Hexagonal Mn3CdGe2 from first principles

Mn3CdGe2 was modelled from Mn3SnGe2 (P6/mmm) by replacing Sn by Cd.

The geometry is from PBEsol (VASP, 500 eV cutoff) under symmetry constraints. Single-point runs followed with the hybrid HSE06 (our DFT code).

Computing times, on virtual CPUs of a shared AMD EPYC server
Method | k-points | One run
PBEsol (VASP) | 8×8×10 | not given
r2SCAN (our DFT code) | 8×8×10 | 1.7 min on 2 CPUs
HSE06 (our DFT code) | 7×7×8 | 68 s on 8 CPUs
HSE03 (our DFT code) | 7×7×8 | 62 s on 8 CPUs
PBEsol+DMFT (w2dynamics) | 14×12×12 | not given
One run is the wall time to compute the 6-atom cell from scratch, at fixed geometry with those k-points, plus any analysis of its bands, orbitals and charges, which differs between methods. DMFT's k-points and times are for primitive cells, which can have fewer atoms, and one run covers its bands and all the iterations of its loop.

The formation energy's elemental references include antiferromagnetic fcc Mn. The anisotropy is the energy with the spins across an axis, as a mean over such directions, less that with them along it. Here that axis is the crystal's main axis of symmetry. It is the spin-orbit part alone, with no dipolar or shape energy, for a perfectly ordered crystal at 0 K, from the magnetic force theorem on a finer k-mesh than the one listed (in the first method, 14×14×17). In tests on 17 metals, PBEsol gave the measured sign for 16, but came within a factor of two for only 10. HSE06 tends to make a metal's bands too wide and its moments too large, so a GGA is often nearer to measurement. Bulk Mn3CdGe2 was computed with parallel spins. At its relaxed geometry under PBEsol, the lower of two antiparallel starts ends about 105 meV per magnetic atom higher, and no other order was tried.

Property | PBEsol | HSE06
Formation energy (eV/atom) | 0.071 | n/a
Spin moment per atom (μB) | 1.15 | 1.62
Volume per atom (Å³) | 15.79 | n/a
Magnetocrystalline anisotropy (positive for an easy axis), in meV/atom | −0.021 | n/a

It has no band gap in PBEsol, and the states at the Fermi level are mainly Mn d. It has none in HSE06 or HSE03 either. Dynamical mean-field theory (PBEsol+DMFT in w2dynamics; U = 6 eV and J = 0.76 eV on Mn d) describes the paramagnet at 600 K. Such results depend on U and J. The paramagnet is a bad metal, in which d electrons of Mn scatter too strongly to form quasiparticles, so it has no mass enhancement. It has unscreened d moments of up to 2.4 μB.

At 0 K, PBEsol in our DFT code finds no imaginary vibration at the zone centre, though the machine-learned potential SevenNet-0 finds it unstable, with imaginary vibration in a supercell of 48 atoms (down to 56i cm⁻¹). In PBEsol it is unstable against its elements.

The crystal is hexagonal (P6/mmm). Its primitive cell in fractional coordinates:
a, b, c = 5.368, 5.368, 3.796 Å; α, β, γ = 90°, 90°, 120°
Mn 0.5 0 0
Mn 0.5 0.5 0
Mn 0 0.5 0
Ge 0.3333 0.6667 0.5
Ge 0.6667 0.3333 0.5
Cd 0 0 0